Crystal record: Zr2Ti2Mo3N7 (R3m)

Zr2Ti2Mo3N7 was modelled from Zr2Ti2Cr3N7 (R3m; itself made from TiN by substitution) by replacing Cr by Mo.

The DFT code relaxed the cell in PBEsol, with the DFT code's soft PAW datasets, plane waves to 420 eV, Gaussian smearing of 0.1 eV. That geometry also served for the hybrid HSE06. A copy was also relaxed with the machine-learned potential PET-OMat-S and r2SCAN.

Computing times, on virtual CPUs of a shared AMD EPYC server
Method | k-points | One run
PBEsol | 11×11×11 | 3 min on 1 CPU
r2SCAN | 11×11×11 | 2.9 min on 1 CPU
HSE06 | 10×10×10 | 93 s on 16 CPUs
PET-OMat-S | n/a | under 1 s on 1 CPU
One run is the wall time to compute the 14-atom cell from scratch, at fixed geometry with those k-points, plus any analysis of its bands, orbitals and charges, which differs between methods.

A machine-learned potential finds that this structure, once disturbed, distorts and gains at least 32 meV per atom. HSE06 tends to make a metal's bands too wide and its moments too large, so a GGA is often nearer to measurement. The density of states is a broadened average over interpolated bands, and can be 20% or more from the value at the Fermi level itself.

The crystal is trigonal (R3m). Its primitive cell in extended XYZ format, in Å:
14
Lattice="-3.0681 0 0 1.5341 -2.6571 0 1.5341 0.8857 17.5542" pbc="T T T"
N 1.534 -0.886 16.494
N 0 -1.771 13.805
N 0 0 11.003
N -1.534 -0.886 8.695
N 0 -1.771 6.177
N 0 0 3.891
N -1.534 -0.886 1.426
Ti 0 -1.771 9.854
Ti -1.534 -0.886 4.983
Mo 0 0 0.084
Mo 0 0 7.453
Mo 0 -1.771 2.688
Zr 0 0 15.141
Zr 1.534 -0.886 12.408

Formation energy (eV/atom): PBEsol gives −1.195, PET-OMat-S gives −1.079, r2SCAN gives −1.157
Volume per atom (Å³): PBEsol gives 10.22, PET-OMat-S gives 10.53, r2SCAN gives 10.45
Bulk modulus (GPa): PET-OMat-S gives 269
Density of states within 0.4 eV of E_F (states/eV per atom): PBEsol gives 0.51, HSE06 gives 0.40, r2SCAN gives 0.49

It has no band gap in PBEsol, and the states at the Fermi level are mainly Mo d and Ti d. It has none in HSE06 either.

At 0 K, PET-OMat-S finds it unstable, with imaginary vibration in a supercell of 56 atoms (down to 250i cm⁻¹).